Monoclinic Pb2CdSeTe2 from first principles

The starting structure is that of PbTe (Fm-3m), with 1/3 of the Pb replaced by Cd and 1/3 of the Te replaced by Se in one ordered arrangement.

How was it computed?
Our DFT code relaxed the cell in HSE06, with our DFT code's soft PAW datasets, plane waves to 420 eV, Gaussian smearing of 0.02 eV. A copy was also relaxed with r2SCAN (our DFT code) and the machine-learned potential PET-OMat-S.

Computing times, on virtual CPUs of a shared AMD EPYC server
Method | k-points | One run
HSE06 (our DFT code) | 6×6×2 | 64 s on 6 CPUs
HSE06 (VASP) | 5×5×2 | not given
r2SCAN (our DFT code) | 6×6×2 | 2 min on 2 CPUs
TPSS (VASP) | 6×6×2 | not given
TM (VASP) | 6×6×2 | not given
HISS (our DFT code) | 5×5×2 | 92 s on 4 CPUs
PET-OMat-S | n/a | under 1 s on 1 CPU
One run is the wall time to compute the 12-atom cell from scratch, at fixed geometry with those k-points, plus any analysis of its bands, orbitals and charges, which differs between methods. Semilocal runs correct the energies, forces and stresses of HSE06 (VASP) and HISS (our DFT code) for a coarse k-mesh, and a single run's time leaves them out.

Spin-orbit coupling is left out of the properties listed below, though the crystal holds Pb and Te.

Where are the atoms?
data_Pb2CdSeTe2
_symmetry_space_group_name_H-M 'C2/m'
_symmetry_Int_Tables_number 12
_cell_length_a 14.768
_cell_length_b 4.425
_cell_length_c 12.632
_cell_angle_alpha 90
_cell_angle_beta 115.14
_cell_angle_gamma 90
loop_
_atom_site_label
_atom_site_fract_x
_atom_site_fract_y
_atom_site_fract_z
Se1 0.3367 0 0.4197
Cd1 0 0 0.5
Cd2 0 0 0
Te1 0.0001 0 0.2741
Te2 0.648 0 0.0733
Pb1 0.3338 0 0.1775
Pb2 0.3176 0 0.6519

What is known of its stability?
At 0 K, PBEsol in our DFT code finds a vibration that is very soft or unstable.

What does the calculation predict?
Property | HSE06 | r2SCAN | PET-OMat-S
Band gap (eV) | 0.66 | 0.44 | n/a
Formation energy (eV/atom) | −0.476 | −0.516 | −0.415
Volume per atom (Å³) | 31.13 | 31.13 | 31.96
Bulk modulus (GPa) | n/a | n/a | 29
Harmonic-mean hole mass (m_e) | n/a | 0.25 | n/a

In HSE06 the gap is indirect; the conduction edge is mainly Cd s and Pb p. PBEsol in our DFT code disagrees on the band gap, giving 0.00 eV. Local-orbital LDA in the program GPAW disagrees on the band gap, giving 0.17 eV.